Computed properties of AgCuMn2As2 (Pm)

The starting structure is that of CuMnAs (P4/nmm), with 1/2 of the Cu replaced by Ag in one ordered arrangement.

We optimised the atoms and lattice with plane-wave PBE in VASP, keeping the symmetry.

Computing times, on virtual CPUs of a shared server
Method | k-points | One run
PBE (VASP) | 5×8×4 | 4.1 min on 8 CPUs
One run is the wall time to compute the 12-atom cell from scratch, at fixed geometry with those k-points, plus any analysis of its bands, orbitals and charges, which differs between methods.

To within 0.02 Å, the relaxed crystal has the higher symmetry P21/m. In a test of crystals so near a higher symmetry, about one in twenty had stopped over 1 meV per atom short of its minimum. The density of states is a broadened average over interpolated bands, and can be 20% or more from the value at the Fermi level itself. The formation energy's elemental references include antiferromagnetic fcc Mn. Bulk AgCuMn2As2 was computed with one antiparallel order, which can lower its symmetry. At its relaxed geometry under PBE, the parallel order ends about 130 meV per magnetic atom higher, and no other order was tried.

Formation energy (eV/atom): PBE gives −0.004
Volume per atom (Å³): PBE gives 16.08
Density of states within 0.4 eV of E_F (states/eV per atom): PBE gives 0.46

It has no band gap in PBE. The machine-learned potential MACE-MPA-0 has no result, as it relaxes the parent to another structure.

The crystal is monoclinic (Pm). Its primitive cell in extended XYZ format, in Å:
12
Lattice="7.1538 0 -0.0064 0 -3.6264 0 -4.47 0 -7.4324" pbc="T T T"
Mn -3.603 -2.72 -6.558
Mn 2.591 -0.907 -1.061
Mn 0.092 -2.72 -6.377
Mn 6.287 -0.907 -0.882
Cu 4.537 -0.907 -2.987
Cu -1.854 -2.72 -4.45
As 4.47 -2.72 -1.393
As 1.88 -0.907 -5.854
As 0.804 -2.72 -1.586
As -1.787 -0.907 -6.045
Ag 2.579 -2.72 -3.761
Ag 0.105 -0.907 -3.679